Cd2HgSSe2 (P-3m1)

Cd2HgSSe2 was modelled from Pb2SnSSe2 (P-3m1; itself made from PbSe by substitution) by replacing Pb by Cd, then replacing Sn by Hg.

How was it computed?
The geometry is from r2SCAN (VASP, 450 eV cutoff) under symmetry constraints. Single-point runs followed with the hybrid HSE06 (VASP). Values from PBEsol (VASP) follow a separate relaxation.

Computing times, on virtual CPUs of a shared Intel Xeon server
Method | k-points | One run
r2SCAN (VASP) | 11×11×4 | 4.2 min on 1 CPU
PBEsol (VASP) | 11×11×4 | 64 s on 1 CPU
r2SCAN+rVV10 (VASP) | 11×11×4 | 3.5 min on 4 CPUs
mTASK (VASP) | 11×11×4 | 3.3 min on 1 CPU
HSE06 (VASP) | 10×10×4 | 16 min on 16 CPUs
HSE12s (VASP) | 6×6×2 | 4.5 min on 16 CPUs
One run is the wall time to compute the 6-atom cell from scratch, at fixed geometry with those k-points, plus any analysis of its bands, orbitals and charges, which differs between methods. HSE06 (VASP) takes its exact exchange from every second k-point along each axis.

A machine-learned potential finds that this structure, once disturbed, distorts and gains at least 79 meV per atom. The formation energy's elemental references include the S8 molecule. Optical values are for the mean permittivity over polarisations, from direct transitions, broadened by 0.1 eV or more, and lack excitons, local fields and phonons. They have a k-mesh of their own (18×18×6), which can leave them a few per cent off. Free electrons have Gaussian fillings of 0.2 eV here, and an assumed damping of 0.1 eV. In tests on known metals, the reflectance of orange or red light was typically 5 points off, but up to 30 in coloured ones such as copper and gold. In tests on known crystals, the index and extinction at 193 nm were typically 0.1 off, and at times 0.6. HSE06 tends to make a metal's bands too wide and its moments too large, so a GGA is often nearer to measurement. The density of states is a broadened average over interpolated bands, and can be 20% or more from the value at the Fermi level itself.

What does the calculation predict?
Formation energy (eV/atom): r2SCAN gives −0.458, PBEsol gives −0.343
Volume per atom (Å³): r2SCAN gives 22.43, PBEsol gives 21.72
Reflectance at 589 nm (%): r2SCAN gives 33.3, PBEsol gives 36.0
Refractive index at 589 nm: r2SCAN gives 3.63, PBEsol gives 3.83
Extinction coefficient at 193 nm: r2SCAN gives 1.78, PBEsol gives 1.80
Density of states at E_F (states/eV per atom): r2SCAN gives 0.31, HSE06 gives 0.16, PBEsol gives 0.38

It has no band gap in r2SCAN. It has none in HSE06 either.

What is known of its stability?
At 0 K, PBEsol finds it unstable, with imaginary vibration at the zone centre (down to 58i cm⁻¹).

Where are the atoms?
{"space_group": "P-3m1 (No. 164)", "abc_angstrom": [3.979, 3.979, 9.813], "angles": [90, 90, 120], "sites": [["S", "1a", 0, 0, 0], ["Se", "2d", 0.3333, 0.6667, 0.325], ["Hg", "1b", 0, 0, 0.5], ["Cd", "2d", 0.6667, 0.3333, 0.1569]]}